Computed properties of HfRu2TiO8 (P4mm)

This crystal was derived from HfZr2TiO8 (Pmm2; itself made from HfO2 by substitution) by replacing Zr by Ru.

PBEsol: plane-wave DFT (VASP), gave the structure
mBJ: DFT with a model potential (VASP), at the PBEsol geometry
SevenNet-l3i5: machine-learned potential, relaxed for itself

Computing times, on virtual CPUs of a shared server
Method | k-points | One run
PBEsol (VASP) | 9×9×3 | 2.3 min on 2 CPUs
mBJ (VASP) | 9×9×3 | 19 min on 2 CPUs
SevenNet-l3i5 | n/a | 1.4 s on 1 CPU
One run is the wall time to compute the 12-atom cell from scratch, at fixed geometry with those k-points, plus any analysis of its bands, orbitals and charges, which differs between methods.

A machine-learned potential finds that this structure, once disturbed, distorts and gains at least 40 meV per atom.

The crystal is tetragonal, P4mm (No. 99), with a = 3.427 Å, c = 9.675 Å. Its sites are O 2c (0, 1/2, 0.368), 2c (0, 1/2, 0.123), 2c (0, 1/2, 0.878), 2c (0, 1/2, 0.631); Ti 1b (1/2, 1/2, 0.754); Ru 1b (1/2, 1/2, 0.245), 1a (0, 0, 0.000); Hf 1a (0, 0, 0.501). Hf has 8 O at 2.13 to 2.14 Å; Ti has 8 O at 2.08 to 2.09 Å; Ru has 8 O at 2.08 to 2.09 Å.

Property | Method and value
Band gap (eV) | PBEsol gives 0.73, mBJ gives 2.07
Formation energy (eV/atom) | PBEsol gives −2.083, SevenNet-l3i5 gives −1.896
Volume per atom (Å³) | PBEsol gives 9.47, SevenNet-l3i5 gives 9.93
Harmonic-mean electron mass (m_e) | PBEsol gives 1.920, mBJ gives 0.897

In PBEsol the gap is indirect; the valence edge is mainly Ru d; the conduction edge is mainly Ti d.

At 0 K, SevenNet-l3i5 finds it unstable, with imaginary vibration at the zone centre (down to 196i cm⁻¹).